Relaxed structures: In2Al3P4Sb

Films of In2Al3P4Sb with (11-20) faces were cut to different thicknesses. Each has the bulk's composition, and bare surfaces. Indices refer to the conventional cell of the ordered crystal (R3m). The in-plane lattice was held at the bulk's, and all atoms relaxed.

In2Al3P4Sb (R3m), relaxed in PBEsol (VASP):
{"group": "R3m", "cell": {"a": 4.078, "c": 50.095}, "sites": [["Al", "3a", 0, 0, 0.0022], ["Al", "3a", 0, 0, 0.2004], ["Al", "3a", 0, 0, 0.5946], ["In", "3a", 0, 0, 0.4002], ["In", "3a", 0, 0, 0.8021], ["P", "3a", 0, 0, 0.1533], ["P", "3a", 0, 0, 0.3491], ["P", "3a", 0, 0, 0.5473], ["P", "3a", 0, 0, 0.7515], ["Sb", "3a", 0, 0, 0.9492]]}

The (11-20) surface of In2Al3P4Sb (R3m), 4.1 Å film, relaxed in HSE06 (VASP):
20
Lattice="16.8971 0.0016 0 -0.9873 7.0029 0 0 0 15.0389" pbc="T T F"
Sb 1.904 4.059 6.01
P 11.718 5.389 6.222
P 8.638 2.531 6.261
P 15.841 1.216 6.486
P 4.87 6.884 6.507
Al 6.604 1.967 7.233
Al -0.322 3.299 7.239
In 9.484 4.71 7.167
In 13.559 0.503 7.262
Al 2.784 6.214 7.279
Al 3.277 2.713 7.76
In 13.066 4.004 7.777
Al 6.111 5.469 7.805
Al -0.816 6.801 7.8
In 9.977 1.209 7.872
P 5.363 3.382 8.532
P 15.347 4.718 8.553
P 12.211 1.888 8.817
P 8.144 6.032 8.778
Sb 2.397 0.558 9.028

The (11-20) surface of In2Al3P4Sb (R3m), 4.1 Å film, relaxed in PBEsol (VASP):
20
Lattice="16.8635 0.0001 0 -0.986 6.9933 0 0 0 15.0389" pbc="T T F"
Sb 1.888 4.067 5.99
P 11.695 5.374 6.216
P 8.615 2.547 6.251
P 15.809 1.199 6.46
P 4.849 6.89 6.481
In 9.472 4.708 7.195
In 13.542 0.485 7.277
Al 6.591 1.971 7.256
Al -0.312 3.272 7.259
Al 2.777 6.203 7.302
Al 3.27 2.707 7.737
In 9.965 1.211 7.844
In 13.049 3.982 7.762
Al 6.098 5.468 7.783
Al -0.805 6.768 7.78
P 5.342 3.393 8.558
P 15.316 4.696 8.579
P 12.188 1.877 8.823
P 8.122 6.043 8.788
Sb 2.381 0.57 9.049

The (11-20) surface of In2Al3P4Sb (R3m), 4.1 Å film, relaxed in r2SCAN (VASP):
20
Lattice="16.9154 0.0019 0 -0.9883 7.0095 0 0 0 15.0389" pbc="T T F"
Sb 1.907 4.062 6.008
P 11.727 5.398 6.217
P 8.647 2.532 6.259
P 15.855 1.222 6.496
P 4.878 6.889 6.52
Al 6.616 1.966 7.231
Al -0.325 3.306 7.235
In 9.495 4.711 7.17
In 13.571 0.503 7.268
Al 2.789 6.22 7.276
Al 3.283 2.716 7.763
In 13.077 4.007 7.77
Al 6.122 5.471 7.808
Al -0.819 6.811 7.804
In 9.99 1.206 7.869
P 5.373 3.384 8.519
P 15.361 4.727 8.543
P 12.221 1.893 8.821
P 8.153 6.036 8.779
Sb 2.401 0.557 9.031

The (11-20) surface of In2Al3P4Sb (R3m), 6.1 Å film, relaxed in HSE06 (VASP):
30
Lattice="16.8971 0.0016 0 -0.9873 7.0029 0 0 0 17.0777" pbc="T T F"
Sb 2.084 3.796 6.073
P 8.736 2.379 6.246
P 11.905 5.217 6.225
P 15.93 1.138 6.46
P 5.09 6.701 6.474
In 13.507 0.567 6.815
In 9.496 4.711 6.767
Al 2.863 6.182 6.82
Al 6.585 1.927 6.968
Al -0.384 3.345 6.967
Al 16.65 0.187 8.539
Sb 2.399 0.53 8.539
In 9.626 1.52 8.539
P 12.173 1.886 8.539
Al 3.028 3.097 8.539
P 5.429 3.314 8.539
In 12.769 4.374 8.539
P 15.358 4.735 8.539
Al 5.848 5.74 8.539
P 8.215 6.011 8.539
Al 6.585 1.927 10.109
Al -0.384 3.345 10.111
In 13.507 0.567 10.262
In 9.496 4.711 10.31
Al 2.863 6.182 10.258
P 15.93 1.138 10.618
P 5.09 6.701 10.603
P 8.736 2.379 10.832
P 11.905 5.217 10.852
Sb 2.084 3.796 11.004

The (11-20) surface of In2Al3P4Sb (R3m), 6.1 Å film, relaxed in PBEsol (VASP):
30
Lattice="16.8635 0.0001 0 -0.986 6.9933 0 0 0 17.0777" pbc="T T F"
Sb 2.085 3.777 6.06
P 8.731 2.368 6.234
P 11.894 5.197 6.217
P 15.897 1.127 6.441
P 5.093 6.684 6.457
In 13.477 0.557 6.833
In 9.488 4.698 6.786
Al 2.86 6.166 6.838
Al 6.577 1.921 6.984
Al -0.381 3.334 6.983
Al 16.587 0.201 8.539
Sb 2.377 0.545 8.539
In 9.589 1.531 8.539
P 12.135 1.892 8.539
Al 3.009 3.125 8.539
P 5.412 3.325 8.539
In 12.736 4.379 8.539
P 15.32 4.74 8.539
Al 5.825 5.747 8.539
P 8.196 6.009 8.539
Al 6.577 1.921 10.093
Al -0.381 3.334 10.095
In 13.477 0.557 10.245
Al 2.86 6.166 10.24
In 9.488 4.698 10.292
P 15.897 1.127 10.636
P 5.093 6.684 10.621
P 8.731 2.368 10.843
P 11.894 5.197 10.861
Sb 2.085 3.777 11.018

The (11-20) surface of In2Al3P4Sb (R3m), 6.1 Å film, relaxed in r2SCAN (VASP):
30
Lattice="16.9154 0.0019 0 -0.9883 7.0095 0 0 0 17.0777" pbc="T T F"
Sb 2.084 3.797 6.066
P 8.743 2.384 6.241
P 11.922 5.219 6.219
P 15.947 1.141 6.462
P 5.095 6.71 6.479
In 13.521 0.567 6.811
In 9.508 4.717 6.764
Al 2.868 6.187 6.809
Al 6.592 1.929 6.964
Al -0.388 3.347 6.963
Al 16.665 0.185 8.539
Sb 2.402 0.524 8.539
In 9.634 1.527 8.539
P 12.183 1.89 8.539
Al 3.034 3.097 8.539
P 5.437 3.317 8.539
In 12.784 4.38 8.539
P 15.378 4.739 8.539
Al 5.858 5.744 8.539
P 8.223 6.021 8.539
Al 6.592 1.929 10.114
Al -0.388 3.347 10.115
In 13.521 0.567 10.266
In 9.508 4.717 10.314
Al 2.868 6.187 10.269
P 15.947 1.141 10.616
P 5.095 6.71 10.599
P 8.743 2.384 10.837
P 11.922 5.219 10.859
Sb 2.084 3.797 11.011

The (11-20) surface of In2Al3P4Sb (R3m), 8.2 Å film, relaxed in HSE06 (VASP):
40
Lattice="16.8971 0.0016 0 -0.9873 7.0029 0 0 0 19.1166" pbc="T T F"
Sb 2.062 3.81 5.945
P 8.75 2.382 6.214
P 11.862 5.237 6.171
P 15.973 1.112 6.532
P 5.071 6.705 6.529
In 9.499 4.684 6.877
Al 2.865 6.109 6.913
In 13.57 0.505 6.951
Al 6.652 1.903 7.081
Al -0.295 3.296 7.102
Al 3.117 3.003 8.278
In 12.822 4.297 8.346
In 9.742 1.459 8.38
Al 16.717 0.097 8.521
Al 5.86 5.69 8.504
Sb 2.458 0.479 8.629
P 12.258 1.835 8.613
P 5.473 3.276 8.583
P 15.373 4.676 8.578
P 8.212 5.99 8.597
P 15.866 1.174 10.538
P 8.706 2.489 10.52
Sb 1.965 3.98 10.488
P 11.765 5.337 10.503
P 4.979 6.778 10.534
Al 6.354 2.188 10.613
Al 16.223 3.598 10.596
In 9.248 4.96 10.737
In 13.316 0.796 10.77
Al 2.623 6.504 10.838
Al 6.158 5.404 12.035
Al -0.789 6.798 12.015
In 9.993 1.182 12.239
Al 3.359 2.608 12.204
In 13.076 4.007 12.166
P 5.565 3.204 12.588
P 15.479 4.613 12.584
P 12.356 1.736 12.946
P 8.256 5.883 12.902
Sb 2.556 0.308 13.171

The (11-20) surface of In2Al3P4Sb (R3m), 8.2 Å film, relaxed in PBEsol (VASP):
40
Lattice="16.8635 0.0001 0 -0.986 6.9933 0 0 0 19.1166" pbc="T T F"
Sb 2.054 3.804 5.913
P 8.749 2.369 6.206
P 11.84 5.224 6.162
P 15.948 1.102 6.519
P 5.065 6.69 6.516
In 9.487 4.667 6.903
Al 2.859 6.086 6.946
In 13.548 0.493 6.976
Al 6.653 1.893 7.107
Al -0.279 3.282 7.132
Al 3.104 3.017 8.253
In 12.789 4.294 8.342
In 9.724 1.459 8.382
Al 16.665 0.1 8.527
Al 5.838 5.69 8.507
P 12.233 1.835 8.624
P 5.459 3.281 8.587
P 15.33 4.674 8.579
P 8.193 5.986 8.605
Sb 2.442 0.492 8.65
P 15.823 1.178 10.537
P 8.686 2.489 10.511
Sb 1.949 3.988 10.466
P 11.74 5.332 10.492
P 4.966 6.778 10.53
Al 6.331 2.193 10.61
Al 16.172 3.597 10.59
In 9.231 4.956 10.734
In 13.282 0.797 10.774
Al 2.611 6.514 10.864
Al 6.16 5.39 12.01
Al -0.772 6.778 11.985
In 13.055 3.989 12.14
In 9.98 1.17 12.214
Al 3.352 2.59 12.17
P 5.558 3.194 12.601
P 15.455 4.599 12.597
P 8.256 5.865 12.91
P 12.333 1.727 12.955
Sb 2.547 0.307 13.203

The (11-20) surface of In2Al3P4Sb (R3m), 8.2 Å film, relaxed in r2SCAN (VASP):
40
Lattice="16.9154 0.0019 0 -0.9883 7.0095 0 0 0 19.1166" pbc="T T F"
Sb 2.066 3.807 5.938
P 8.757 2.384 6.208
P 11.877 5.239 6.162
P 15.989 1.114 6.536
P 5.078 6.713 6.535
In 13.581 0.505 6.943
In 9.509 4.69 6.87
Al 2.871 6.115 6.893
Al 6.658 1.907 7.07
Al -0.303 3.302 7.085
Al 3.122 3.007 8.283
In 12.835 4.305 8.346
In 9.751 1.463 8.378
Al 16.734 0.095 8.522
Al 5.87 5.694 8.506
Sb 2.463 0.475 8.614
P 12.27 1.84 8.61
P 5.482 3.278 8.576
P 15.393 4.679 8.572
P 8.22 5.998 8.595
P 15.887 1.174 10.544
P 8.714 2.493 10.522
Sb 1.969 3.98 10.503
P 11.776 5.344 10.507
P 4.987 6.783 10.54
Al 6.364 2.189 10.61
Al 16.24 3.6 10.595
In 9.257 4.967 10.738
In 13.33 0.801 10.771
Al 2.628 6.512 10.834
Al 6.163 5.411 12.047
Al -0.797 6.806 12.031
In 10.003 1.185 12.246
Al 3.366 2.61 12.224
In 13.087 4.01 12.174
P 5.572 3.209 12.581
P 15.495 4.619 12.581
P 8.263 5.889 12.908
P 12.371 1.735 12.955
Sb 2.561 0.302 13.178
